Computed properties of Rb2Pt3Se4 (Fmmm)

Rb2Pt3Se4 was derived from Rb2Pt3S4 (Fmmm) by replacing S by Se.

VASP relaxed the cell in r2SCAN, with PBE PAW potentials (Se, Rb_sv, Pt), a 450 eV cutoff, Gaussian smearing of 0.02 eV. That geometry also served for G0W0@PBE (VASP). A copy was also relaxed with PBEsol (VASP) and the machine-learned potential PET-OMat-S.

Computing times, on virtual CPUs of a shared Intel Xeon server
Method | k-points | One run
r2SCAN (VASP) | 5×5×5 | not given
r2SCAN (GPAW) | 5×5×5 | 12 min on 8 CPUs
PBEsol (VASP) | 5×5×5 | not given
MS2 (GPAW) | 5×5×5 | 11 min on 8 CPUs
HSE06@PBE (GPAW) | 3×3×3 | 3.4 min on 4 CPUs
G0W0@PBE (VASP) | 2×2×2 | not given
PET-OMat-S | n/a | under 1 s on 1 CPU
One run is the wall time to compute the 9-atom cell from scratch, at fixed geometry with those k-points, plus any analysis of its bands, orbitals and charges, which differs between methods.

The G0W0@PBE k-mesh misses a band edge, which was reached by a step of 0.36 eV along the r2SCAN bands. Spin-orbit coupling is left out of the properties listed below, though the crystal holds Pt.

The crystal is orthorhombic (Fmmm). Its primitive cell in fractional coordinates:
a, b, c = 8.781, 7.463, 6.572 Å; α, β, γ = 77.16°, 55.97°, 46.87°
Se 0.0485 0.7148 0.2852
Se 0.9515 0.2852 0.7148
Se 0.2852 0.9515 0.0485
Se 0.7148 0.0485 0.9515
Rb 0.3566 0.3566 0.6434
Rb 0.6434 0.6434 0.3566
Pt 0 0 0.5
Pt 0.5 0.5 0
Pt 0 0 0

Band gap (eV): r2SCAN gives 1.25, G0W0@PBE gives 1.85, PBEsol gives 0.94
Formation energy (eV/atom): r2SCAN gives −0.801, PBEsol gives −0.652, PET-OMat-S gives −0.676
Volume per atom (Å³): r2SCAN gives 27.91, PBEsol gives 27.00, PET-OMat-S gives 29.33
Bulk modulus (GPa): PET-OMat-S gives 19
Harmonic-mean electron mass (m_e): r2SCAN gives 0.679, PBEsol gives 0.641
Harmonic-mean hole mass (m_e): r2SCAN gives 0.75, PBEsol gives 0.65

In r2SCAN the gap is indirect; the valence edge is mainly Pt d and Se p; the conduction edge is mainly Pt d and Se p.

At 0 K, PBEsol finds no imaginary vibration at the zone centre.